Orthorhombic Cs2Pb2Cl3IBr2 from first principles

This crystal was derived from Cs2Pb2Cl3Br3 (P-4m2; itself made from CsPbBr3 by substitution) by rearranging the Cl and Br atoms into a pattern of space group Pmmm, then replacing 33.3% of the Br by I in an ordered pattern.

How was it computed?
PBEsol: plane-wave DFT (VASP), gave the structure
HSE06: hybrid DFT (our DFT code), at the PBEsol geometry

Computing times, on virtual CPUs of a shared Intel Xeon (Granite Rapids) server
Method | k-points | One run
PBEsol (VASP) | 4×5×2 | not given
r2SCAN+SOC (our DFT code) | 4×5×2 | 7.3 min on 2 CPUs
HSE06 (our DFT code) | 3×3×1 | 4.3 min on 1 CPU
One run is the wall time to compute the 10-atom cell from scratch, at fixed geometry with those k-points, plus any analysis of its bands, orbitals and charges, which differs between methods.

A machine-learned potential finds that this structure, once disturbed, distorts and gains at least 19 meV per atom. Spin-orbit coupling is left out of the properties listed below, though the crystal holds I and Pb. The formation energy's elemental references include the Br2 molecule and the I2 molecule.

Where are the atoms?
{"space_group": "Pmm2 (No. 25)", "abc_angstrom": [5.576, 6.082, 11.586], "angles": [90, 90, 90], "sites": [["Cl", "1b", 0, 0.5, 0.7469], ["Cl", "1d", 0.5, 0.5, 0.0063], ["I", "1c", 0.5, 0, 0.2886], ["Br", "1c", 0.5, 0, 0.7769], ["Cl", "1b", 0, 0.5, 0.2111], ["Br", "1d", 0.5, 0.5, 0.51], ["Cs", "1a", 0, 0, 0.0248], ["Cs", "1a", 0, 0, 0.5504], ["Pb", "1d", 0.5, 0.5, 0.7641], ["Pb", "1d", 0.5, 0.5, 0.2476]]}

What does the calculation predict?
Property | PBEsol | HSE06
Band gap (eV) | 1.52 | 2.21
Formation energy (eV/atom) | −1.421 | n/a
Volume per atom (Å³) | 39.30 | n/a
Harmonic-mean electron mass (m_e) | 0.256 | n/a

In PBEsol the gap is direct; the valence edge is mainly Pb s, Cl p and I p; the conduction edge is mainly Pb p. The machine-learned potential MACE-MPA-0 disagrees on the volume per atom, giving 42.29 Å³.

What is known of its stability?
At 0 K, the machine-learned potential MACE-MPA-0 finds it unstable, with imaginary vibration at the zone centre (down to 30i cm⁻¹).